Relaxed structures: PtCoO2

In PtCoO2, one Co atom in 7 was replaced by Na, Nb or Re. All runs used one cell of 28 atoms, in which the atoms and the lattice relaxed.

Na substituting for Co in PtCoO2 (R-3m), 1 in 7, relaxed in r2SCAN (VASP):
{"group": "R-3", "cell": {"a": 7.51, "c": 17.936}, "sites": [["Co", "18f", 0.0462, 0.2367, 0.6666], ["Na", "3a", 0, 0, 0], ["O", "6c", 0, 0, 0.3879], ["O", "18f", 0.0457, 0.2365, 0.2789], ["O", "18f", 0.052, 0.2634, 0.0573], ["Pt", "3b", 0, 0, 0.5], ["Pt", "18f", 0.0466, 0.2458, 0.1667]]}

Na substituting for Co in PtCoO2 (R-3m), 1 in 7, relaxed in PBEsol (VASP):
{"group": "R-3", "cell": {"a": 7.474, "c": 17.827}, "sites": [["Co", "18f", 0.0461, 0.8096, 0.6666], ["Na", "3a", 0, 0, 0], ["O", "6c", 0, 0, 0.3878], ["O", "18f", 0.046, 0.8095, 0.2786], ["O", "18f", 0.0526, 0.7872, 0.0574], ["Pt", "3b", 0, 0, 0.5], ["Pt", "18f", 0.0469, 0.8013, 0.1668]]}

Nb substituting for Co in PtCoO2 (R-3m), 1 in 7, spin-polarized, relaxed in r2SCAN (VASP):
{"group": "R-3", "cell": {"a": 7.548, "c": 18.187}, "sites": [["Co", "18f", 0.0452, 0.8103, 0.1664], ["Nb", "3b", 0, 0, 0.5], ["O", "6c", 0, 0, 0.1118], ["O", "18f", 0.0474, 0.8103, 0.7799], ["O", "18f", 0.0494, 0.8034, 0.5585], ["Pt", "3a", 0, 0, 0], ["Pt", "18f", 0.0484, 0.8073, 0.6697]]}

Nb substituting for Co in PtCoO2 (R-3m), 1 in 7, spin-polarized, relaxed in PBEsol (VASP):
{"group": "R-3", "cell": {"a": 7.45, "c": 18.199}, "sites": [["Co", "18f", 0.0478, 0.8096, 0.1663], ["Nb", "3b", 0, 0, 0.5], ["O", "6c", 0, 0, 0.1115], ["O", "18f", 0.0476, 0.8102, 0.78], ["O", "18f", 0.0487, 0.8026, 0.5607], ["Pt", "3a", 0, 0, 0], ["Pt", "18f", 0.0477, 0.8062, 0.6705]]}

Re substituting for Co in PtCoO2 (R-3m), 1 in 7, spin-polarized, relaxed in r2SCAN (VASP):
{"group": "R-3", "cell": {"a": 7.575, "c": 18.007}, "sites": [["Co", "18f", 0.0438, 0.8111, 0.6665], ["O", "6c", 0, 0, 0.388], ["O", "18f", 0.047, 0.8098, 0.2795], ["O", "18f", 0.0497, 0.7992, 0.0563], ["Pt", "3b", 0, 0, 0.5], ["Pt", "18f", 0.0477, 0.8064, 0.1684], ["Re", "3a", 0, 0, 0]]}

Re substituting for Co in PtCoO2 (R-3m), 1 in 7, spin-polarized, relaxed in PBEsol (VASP):
{"group": "R-3", "cell": {"a": 7.499, "c": 17.972}, "sites": [["Co", "18f", 0.045, 0.8108, 0.6664], ["O", "6c", 0, 0, 0.3883], ["O", "18f", 0.0475, 0.8101, 0.2795], ["O", "18f", 0.0493, 0.7994, 0.0575], ["Pt", "3b", 0, 0, 0.5], ["Pt", "18f", 0.0477, 0.8062, 0.1688], ["Re", "3a", 0, 0, 0]]}
